Relaxed structures: Ga3Al2As3Sb2

Films of Ga3Al2As3Sb2 with (11-20) faces were cut to different thicknesses. Each has the bulk's composition, and bare surfaces. Indices refer to the conventional cell of the ordered crystal (R3m). The in-plane lattice was held at the bulk's, and all atoms relaxed.

Ga3Al2As3Sb2 (R3m), relaxed in PBEsol (VASP):
{"group": "R3m", "cell": {"a": 4.144, "c": 50.863}, "sites": [["Al", "3a", 0, 0, 0.4036], ["Al", "3a", 0, 0, 0.9979], ["As", "3a", 0, 0, 0.1486], ["As", "3a", 0, 0, 0.7518], ["As", "3a", 0, 0, 0.9495], ["Ga", "3a", 0, 0, 0.1967], ["Ga", "3a", 0, 0, 0.6012], ["Ga", "3a", 0, 0, 0.8003], ["Sb", "3a", 0, 0, 0.3512], ["Sb", "3a", 0, 0, 0.5492]]}

The (11-20) surface of Ga3Al2As3Sb2 (R3m), 4.1 Å film, relaxed in PBEsol (VASP):
20
Lattice="17.1223 0 0 -1.0027 7.1064 0 0 0 15.0718" pbc="T T F"
Sb 0.189 5.871 6.04
Sb 11.228 0.137 6.084
As 4.217 1.698 6.361
As 14.283 2.982 6.36
As 7.169 4.44 6.367
Ga 13.503 0.838 7.247
Ga 6.368 2.336 7.301
Al 16.418 3.704 7.309
Ga 9.333 5.076 7.289
Al 2.421 6.672 7.264
Al 16.919 0.15 7.763
Ga 9.834 1.523 7.783
Al 2.923 3.119 7.808
Ga 13.002 4.391 7.825
Ga 5.866 5.89 7.77
As 7.67 0.887 8.704
As 3.715 5.251 8.711
As 13.782 6.536 8.711
Sb 0.691 2.318 9.032
Sb 10.727 3.69 8.988

The (11-20) surface of Ga3Al2As3Sb2 (R3m), 6.2 Å film, relaxed in PBEsol (VASP):
30
Lattice="17.1223 0 0 -1.0027 7.1064 0 0 0 17.1436" pbc="T T F"
Sb 11.033 0.402 6.12
Sb -0.001 6.136 6.09
As 14.068 3.188 6.345
As 4.13 1.785 6.357
As 6.936 4.609 6.358
Ga 9.272 5.104 6.846
Ga 13.512 0.874 6.937
Al 16.392 3.721 6.857
Ga 6.417 2.303 6.992
Al 2.471 6.609 6.97
As 7.69 0.882 8.572
Ga 10.178 1.132 8.572
Sb 0.714 2.319 8.572
Al 3.381 2.669 8.572
Sb 10.702 3.734 8.572
Ga 13.361 4.081 8.572
As 3.705 5.181 8.572
Ga 6.192 5.512 8.572
As 13.753 6.58 8.572
Al -0.873 6.821 8.572
Ga 13.512 0.874 10.206
Ga 6.417 2.303 10.152
Al 2.471 6.609 10.173
Al 16.392 3.721 10.287
Ga 9.272 5.104 10.298
As 4.13 1.785 10.787
As 14.068 3.188 10.799
As 6.936 4.609 10.786
Sb 11.033 0.402 11.024
Sb -0.001 6.136 11.053

The (11-20) surface of Ga3Al2As3Sb2 (R3m), 8.3 Å film, relaxed in PBEsol (VASP):
40
Lattice="17.1223 0 0 -1.0027 7.1064 0 0 0 19.2155" pbc="T T F"
Sb 11.034 0.389 6.013
Sb 0.057 6.095 5.959
As 4.093 1.8 6.398
As 14.052 3.203 6.384
As 6.961 4.598 6.388
Ga 9.267 5.167 6.948
Ga 13.427 0.918 7.042
Al 16.348 3.796 6.967
Ga 6.346 2.343 7.13
Al 2.414 6.655 7.105
Ga 10.062 1.237 8.348
Al -0.961 6.925 8.292
Al 3.274 2.764 8.511
Ga 13.287 4.171 8.525
Ga 6.159 5.585 8.507
As 7.623 0.934 8.64
As 3.697 5.236 8.64
As 13.712 6.641 8.602
Sb 0.627 2.377 8.673
Sb 10.656 3.782 8.663
Sb 0.125 5.931 10.543
Sb 11.157 0.229 10.552
As 4.198 1.683 10.575
As 14.213 3.088 10.614
As 7.122 4.488 10.575
Ga 13.789 0.618 10.691
Ga 6.66 2.032 10.709
Al 2.772 6.317 10.705
Al -0.46 3.371 10.924
Ga 9.561 4.79 10.867
Al 2.916 3.102 12.111
Ga 5.845 5.896 12.085
Al 16.85 0.243 12.249
Ga 12.926 4.471 12.173
Ga 9.768 1.614 12.268
As 7.462 1.045 12.828
As 3.592 5.353 12.817
As 13.55 6.756 12.831
Sb 10.532 3.942 13.202
Sb 0.558 2.541 13.256
